SrCaTe4 (P4/nbm)

The starting structure is a calculated one from the Alexandria database (agm005823089).

r2SCAN: meta-GGA DFT (VASP), gave the structure
PBEsol: plane-wave DFT (VASP), relaxed for itself
SevenNet-0: machine-learned potential, relaxed for itself
vdW-DF2: plane-wave DFT (VASP), relaxed for itself

Computing times, on virtual CPUs of a shared Intel Xeon server
Method | k-points | One run
r2SCAN (VASP) | 4×4×3 | not given
r2SCAN (GPAW) | 4×4×3 | 11 min on 8 CPUs
PBEsol (VASP) | 4×4×3 | not given
vdW-DF2 (VASP) | 4×4×3 | not given
mBJ (VASP) | 4×4×3 | not given
HSE06 (VASP) | 2×2×2 | not given
SevenNet-0 | n/a | under 1 s on 1 CPU
One run is the wall time to compute the 12-atom cell from scratch, at fixed geometry with those k-points, plus any analysis of its bands, orbitals and charges, which differs between methods. Semilocal runs correct the energies, forces and stresses of HSE06 (VASP) for a coarse k-mesh, and a single run's time leaves them out.

vdW-DF2 is the second nonlocal van der Waals functional, made for molecules.

Property | Method and value
Formation energy (eV/atom) | r2SCAN gives −1.281, PBEsol gives −1.097, SevenNet-0 gives −1.103, vdW-DF2 gives −1.133
Bulk modulus (GPa) | PBEsol gives 39, SevenNet-0 gives 34, vdW-DF2 gives 32
Shear modulus (GPa) | PBEsol gives 22, SevenNet-0 gives 9, vdW-DF2 gives 16

At 0 K, PBEsol finds no imaginary vibration at the zone centre.

The crystal is tetragonal (P4/nbm). Its primitive cell in extended XYZ format, in Å:
12
Lattice="6.9752 0 0 0 6.9752 0 0 0 8.2466" pbc="T T T"
Ca 0 0 4.123
Ca 3.488 3.488 4.123
Sr 0 0 0
Sr 3.488 3.488 0
Te 5.986 4.477 2.155
Te 4.477 5.986 6.092
Te 2.498 5.986 2.155
Te 0.989 4.477 6.092
Te 0.989 2.498 2.155
Te 2.498 0.989 6.092
Te 4.477 0.989 2.155
Te 5.986 2.498 6.092

Sr has 8 Te at 3.44 Å; Ca has 8 Te at 3.33 Å.